Crystal record: TlIn2SbS4 (I-42m)

This crystal was modelled from Tl3SbS4 (I-43m; itself made from Tl3NbSe4 by substitution) by replacing 66.7% of the Tl by In in an ordered pattern.

How was it computed?
VASP relaxed the cell in PBE, with PBE PAW potentials (S, In_d, Sb, Tl_d), a 450 eV cutoff, Gaussian smearing of 0.02 eV. That geometry also served for the hybrid HSE06@PBE (GPAW). A copy was also relaxed with the machine-learned potential PET-MAD-S 1.6.

Computing times, on virtual CPUs of a shared server
Method | k-points | One run
PBE (VASP) | 5×5×5 | not given
rSCAN (GPAW) | 5×5×5 | 6.4 min on 4 CPUs
HSE06@PBE (GPAW) | 3×3×3 | 2.1 min on 2 CPUs
PET-MAD-S 1.6 | n/a | under 1 s on 1 CPU
One run is the wall time to compute the 8-atom cell from scratch, at fixed geometry with those k-points, plus any analysis of its bands, orbitals and charges, which differs between methods.

A machine-learned potential finds that this structure, once disturbed, distorts and gains at least 18 meV per atom. The HSE06@PBE k-mesh misses a band edge, which was reached by a step of 0.18 eV along the PBE bands. Spin-orbit coupling is left out of the properties listed below, though the crystal holds Tl. The formation energy's elemental references include the S8 molecule.

Where are the atoms?
data_TlIn2SbS4
_symmetry_space_group_name_H-M 'I-42m'
_symmetry_Int_Tables_number 121
_cell_length_a 7.788
_cell_length_b 7.788
_cell_length_c 7.852
_cell_angle_alpha 90
_cell_angle_beta 90
_cell_angle_gamma 90
loop_
_atom_site_label
_atom_site_fract_x
_atom_site_fract_y
_atom_site_fract_z
S1 0.1769 0.1769 0.1735
Sb1 0 0 0
In1 0 0.5 0
Tl1 0 0 0.5

What is known of its stability?
At 0 K, PET-MAD-S 1.6 finds it unstable, with imaginary vibration at the zone centre (down to 37i cm⁻¹).

What does the calculation predict?
Band gap (eV): PBE gives 0.70, HSE06@PBE gives 1.37
Formation energy (eV/atom): PBE gives −0.189, PET-MAD-S 1.6 gives −0.305
Volume per atom (Å³): PBE gives 29.77, PET-MAD-S 1.6 gives 27.90
Harmonic-mean hole mass (m_e): PBE gives 0.54

In PBE the gap is indirect; the valence edge is mainly S p and In s; the conduction edge is mainly S p and Sb s.